Relaxed structures: Nb

One point defect at a time was put into pure Nb: Nb vacancy; B interstitial. The perfect cell has 32 atoms. Its lattice was held, and the atoms relaxed.

A neutral B interstitial in Nb (Im-3m), 32-atom cell, relaxed in PBE (VASP):
{"group": "I4/mmm", "cell": {"a": 9.361, "c": 13.238}, "sites": [["B", "2a", 0, 0, 0], ["Nb", "4e", 0, 0, 0.1602], ["Nb", "4e", 0, 0, 0.3855], ["Nb", "8g", 0, 0.5, 0.1261], ["Nb", "8i", 0, 0.2419, 0], ["Nb", "8j", 0, 0.2571, 0.5], ["Nb", "16m", 0.2477, 0.2477, 0.1245], ["Nb", "16n", 0, 0.2554, 0.2574]]}
